Relaxed structures: Mg2Zn3O5

In Mg2Zn3O5, every Mg atom was replaced by Ca or Cd. Each began in the structure of Mg2Zn3O5, and the atoms and the lattice relaxed within its symmetry.

Mg2Zn3O5 (R3m), relaxed in HSE06 (our DFT code):
{"group": "R3m", "cell": {"a": 3.233, "c": 39.417}, "sites": [["Mg", "3a", 0, 0, 0.1995], ["Mg", "3a", 0, 0, 0.3996], ["O", "3a", 0, 0, 0.0505], ["O", "3a", 0, 0, 0.2495], ["O", "3a", 0, 0, 0.4497], ["O", "3a", 0, 0, 0.6502], ["O", "3a", 0, 0, 0.8504], ["Zn", "3a", 0, 0, 0.0003], ["Zn", "3a", 0, 0, 0.6], ["Zn", "3a", 0, 0, 0.8003]]}

Mg2Zn3O5 (R3m), relaxed in r2SCAN (our DFT code):
{"group": "R3m", "cell": {"a": 3.226, "c": 39.303}, "sites": [["Mg", "3a", 0, 0, 0.6005], ["Mg", "3a", 0, 0, 0.8005], ["O", "3a", 0, 0, 0.1496], ["O", "3a", 0, 0, 0.3498], ["O", "3a", 0, 0, 0.5503], ["O", "3a", 0, 0, 0.7503], ["O", "3a", 0, 0, 0.9495], ["Zn", "3a", 0, 0, 0.1997], ["Zn", "3a", 0, 0, 0.3999], ["Zn", "3a", 0, 0, 0.9997]]}

Mg2Zn3O5 (R3m), relaxed in OFR2 (VASP):
{"group": "R3m", "cell": {"a": 3.224, "c": 39.23}, "sites": [["Mg", "3a", 0, 0, 0.6005], ["Mg", "3a", 0, 0, 0.8007], ["O", "3a", 0, 0, 0.1495], ["O", "3a", 0, 0, 0.3498], ["O", "3a", 0, 0, 0.5504], ["O", "3a", 0, 0, 0.7505], ["O", "3a", 0, 0, 0.9493], ["Zn", "3a", 0, 0, 0.1998], ["Zn", "3a", 0, 0, 0.4], ["Zn", "3a", 0, 0, 0.9996]]}

Mg2Zn3O5 (R3m), relaxed in LDA (CP2K):
{"group": "R3m", "cell": {"a": 3.213, "c": 38.935}, "sites": [["Mg", "3a", 0, 0, 0.1993], ["Mg", "3a", 0, 0, 0.3992], ["O", "3a", 0, 0, 0.0503], ["O", "3a", 0, 0, 0.2501], ["O", "3a", 0, 0, 0.45], ["O", "3a", 0, 0, 0.6504], ["O", "3a", 0, 0, 0.8503], ["Zn", "3a", 0, 0, 0.0001], ["Zn", "3a", 0, 0, 0.6002], ["Zn", "3a", 0, 0, 0.8002]]}

Ca2Zn3O5 (R3m), relaxed in HSE06 (our DFT code):
{"group": "R3m", "cell": {"a": 3.408, "c": 41.906}, "sites": [["Ca", "3a", 0, 0, 0.2011], ["Ca", "3a", 0, 0, 0.3981], ["O", "3a", 0, 0, 0.0442], ["O", "3a", 0, 0, 0.2552], ["O", "3a", 0, 0, 0.4523], ["O", "3a", 0, 0, 0.6503], ["O", "3a", 0, 0, 0.8471], ["Zn", "3a", 0, 0, 0.6035], ["Zn", "3a", 0, 0, 0.8006], ["Zn", "3a", 0, 0, 0.9976]]}

Ca2Zn3O5 (R3m), relaxed in PBEsol (our DFT code):
{"group": "R3m", "cell": {"a": 3.388, "c": 41.616}, "sites": [["Ca", "3a", 0, 0, 0.6018], ["Ca", "3a", 0, 0, 0.7988], ["O", "3a", 0, 0, 0.1529], ["O", "3a", 0, 0, 0.3497], ["O", "3a", 0, 0, 0.5475], ["O", "3a", 0, 0, 0.7445], ["O", "3a", 0, 0, 0.956], ["Zn", "3a", 0, 0, 0.0026], ["Zn", "3a", 0, 0, 0.1995], ["Zn", "3a", 0, 0, 0.3967]]}

Ca2Zn3O5 (R3m), relaxed in r2SCAN (our DFT code):
{"group": "R3m", "cell": {"a": 3.397, "c": 41.794}, "sites": [["Ca", "3a", 0, 0, 0.2013], ["Ca", "3a", 0, 0, 0.3982], ["O", "3a", 0, 0, 0.0438], ["O", "3a", 0, 0, 0.2556], ["O", "3a", 0, 0, 0.4525], ["O", "3a", 0, 0, 0.6503], ["O", "3a", 0, 0, 0.8469], ["Zn", "3a", 0, 0, 0.6035], ["Zn", "3a", 0, 0, 0.8006], ["Zn", "3a", 0, 0, 0.9973]]}

Ca2Zn3O5 (R3m), relaxed in OFR2 (VASP):
{"group": "R3m", "cell": {"a": 3.396, "c": 41.637}, "sites": [["Ca", "3a", 0, 0, 0.6018], ["Ca", "3a", 0, 0, 0.7987], ["O", "3a", 0, 0, 0.1529], ["O", "3a", 0, 0, 0.3497], ["O", "3a", 0, 0, 0.5474], ["O", "3a", 0, 0, 0.7444], ["O", "3a", 0, 0, 0.956], ["Zn", "3a", 0, 0, 0.0028], ["Zn", "3a", 0, 0, 0.1995], ["Zn", "3a", 0, 0, 0.3968]]}

Ca2Zn3O5 (R3m), relaxed in LDA (CP2K):
{"group": "R3m", "cell": {"a": 3.364, "c": 41.262}, "sites": [["Ca", "3a", 0, 0, 0.6017], ["Ca", "3a", 0, 0, 0.7986], ["O", "3a", 0, 0, 0.153], ["O", "3a", 0, 0, 0.3497], ["O", "3a", 0, 0, 0.5473], ["O", "3a", 0, 0, 0.7442], ["O", "3a", 0, 0, 0.9561], ["Zn", "3a", 0, 0, 0.0029], ["Zn", "3a", 0, 0, 0.1997], ["Zn", "3a", 0, 0, 0.3968]]}

Cd2Zn3O5 (R3m), relaxed in HSE06 (our DFT code):
{"group": "R3m", "cell": {"a": 3.348, "c": 41.932}, "sites": [["Cd", "3a", 0, 0, 0.2024], ["Cd", "3a", 0, 0, 0.3998], ["O", "3a", 0, 0, 0.0441], ["O", "3a", 0, 0, 0.2547], ["O", "3a", 0, 0, 0.4521], ["O", "3a", 0, 0, 0.6496], ["O", "3a", 0, 0, 0.8467], ["Zn", "3a", 0, 0, 0.6028], ["Zn", "3a", 0, 0, 0.8002], ["Zn", "3a", 0, 0, 0.9976]]}

Cd2Zn3O5 (R3m), relaxed in PBEsol (our DFT code):
{"group": "R3m", "cell": {"a": 3.321, "c": 41.91}, "sites": [["Cd", "3a", 0, 0, 0.5998], ["Cd", "3a", 0, 0, 0.7972], ["O", "3a", 0, 0, 0.1537], ["O", "3a", 0, 0, 0.3505], ["O", "3a", 0, 0, 0.5478], ["O", "3a", 0, 0, 0.7451], ["O", "3a", 0, 0, 0.9564], ["Zn", "3a", 0, 0, 0.0025], ["Zn", "3a", 0, 0, 0.1999], ["Zn", "3a", 0, 0, 0.3971]]}

Cd2Zn3O5 (R3m), relaxed in OFR2 (VASP):
{"group": "R3m", "cell": {"a": 3.328, "c": 42.081}, "sites": [["Cd", "3a", 0, 0, 0.2029], ["Cd", "3a", 0, 0, 0.4002], ["O", "3a", 0, 0, 0.0433], ["O", "3a", 0, 0, 0.2551], ["O", "3a", 0, 0, 0.4523], ["O", "3a", 0, 0, 0.6495], ["O", "3a", 0, 0, 0.8462], ["Zn", "3a", 0, 0, 0.603], ["Zn", "3a", 0, 0, 0.8002], ["Zn", "3a", 0, 0, 0.9973]]}

Cd2Zn3O5 (R3m), relaxed in LDA (CP2K):
{"group": "R3m", "cell": {"a": 3.294, "c": 41.71}, "sites": [["Cd", "3a", 0, 0, 0.5998], ["Cd", "3a", 0, 0, 0.797], ["O", "3a", 0, 0, 0.1539], ["O", "3a", 0, 0, 0.3505], ["O", "3a", 0, 0, 0.5476], ["O", "3a", 0, 0, 0.7448], ["O", "3a", 0, 0, 0.9567], ["Zn", "3a", 0, 0, 0.0027], ["Zn", "3a", 0, 0, 0.1999], ["Zn", "3a", 0, 0, 0.397]]}

Cd2Zn3O5 (R3m), held on the lattice of Mg2Zn3O5, relaxed in HSE06 (our DFT code):
{"group": "R3m", "cell": {"a": 3.233, "c": 39.417}, "sites": [["Cd", "3a", 0, 0, 0.2028], ["Cd", "3a", 0, 0, 0.3999], ["O", "3a", 0, 0, 0.0438], ["O", "3a", 0, 0, 0.2559], ["O", "3a", 0, 0, 0.4531], ["O", "3a", 0, 0, 0.6502], ["O", "3a", 0, 0, 0.8467], ["Zn", "3a", 0, 0, 0.6022], ["Zn", "3a", 0, 0, 0.7991], ["Zn", "3a", 0, 0, 0.9963]]}

Cd2Zn3O5 (R3m), held on the lattice of Mg2Zn3O5, relaxed in r2SCAN (our DFT code):
{"group": "R3m", "cell": {"a": 3.226, "c": 39.303}, "sites": [["Cd", "3a", 0, 0, 0.2031], ["Cd", "3a", 0, 0, 0.4], ["O", "3a", 0, 0, 0.0433], ["O", "3a", 0, 0, 0.2565], ["O", "3a", 0, 0, 0.4535], ["O", "3a", 0, 0, 0.6503], ["O", "3a", 0, 0, 0.8464], ["Zn", "3a", 0, 0, 0.6022], ["Zn", "3a", 0, 0, 0.7989], ["Zn", "3a", 0, 0, 0.9959]]}

Cd2Zn3O5 (R3m), held on the lattice of Mg2Zn3O5, relaxed in OFR2 (VASP):
{"group": "R3m", "cell": {"a": 3.224, "c": 39.23}, "sites": [["Cd", "3a", 0, 0, 0.5999], ["Cd", "3a", 0, 0, 0.7968], ["O", "3a", 0, 0, 0.1538], ["O", "3a", 0, 0, 0.3496], ["O", "3a", 0, 0, 0.5463], ["O", "3a", 0, 0, 0.7432], ["O", "3a", 0, 0, 0.9568], ["Zn", "3a", 0, 0, 0.0043], ["Zn", "3a", 0, 0, 0.2013], ["Zn", "3a", 0, 0, 0.3979]]}

Cd2Zn3O5 (R3m), held on the lattice of Mg2Zn3O5, relaxed in LDA (CP2K):
{"group": "R3m", "cell": {"a": 3.213, "c": 38.937}, "sites": [["Cd", "3a", 0, 0, 0.6], ["Cd", "3a", 0, 0, 0.7969], ["O", "3a", 0, 0, 0.1536], ["O", "3a", 0, 0, 0.3496], ["O", "3a", 0, 0, 0.5462], ["O", "3a", 0, 0, 0.7431], ["O", "3a", 0, 0, 0.9568], ["Zn", "3a", 0, 0, 0.0045], ["Zn", "3a", 0, 0, 0.2014], ["Zn", "3a", 0, 0, 0.398]]}
